Relaxed structures: ZnGa2GeO6

In ZnGa2GeO6, every Ga atom was replaced by Al, Sc or In. Each began in the structure of ZnGa2GeO6, and the atoms and the lattice relaxed within its symmetry.

ZnAl2GeO6 (I4/m), unstable to distortion according to a learned potential, relaxed in PBEsol (VASP):
{"group": "I4/m", "cell": {"a": 5.65, "c": 6.689}, "sites": [["Al", "4d", 0, 0.5, 0.25], ["Ge", "2a", 0, 0, 0], ["O", "4e", 0, 0, 0.2501], ["O", "8h", 0.1113, 0.3284, 0], ["Zn", "2b", 0, 0, 0.5]]}

ZnSc2GeO6 (I4/m), held on the lattice of ZnGa2GeO6, relaxed in PBEsol (VASP):
{"group": "I4/m", "cell": {"a": 5.659, "c": 6.782}, "sites": [["Ge", "2a", 0, 0, 0], ["O", "4e", 0, 0, 0.249], ["O", "8h", 0.1319, 0.3202, 0], ["Sc", "4d", 0, 0.5, 0.25], ["Zn", "2b", 0, 0, 0.5]]}
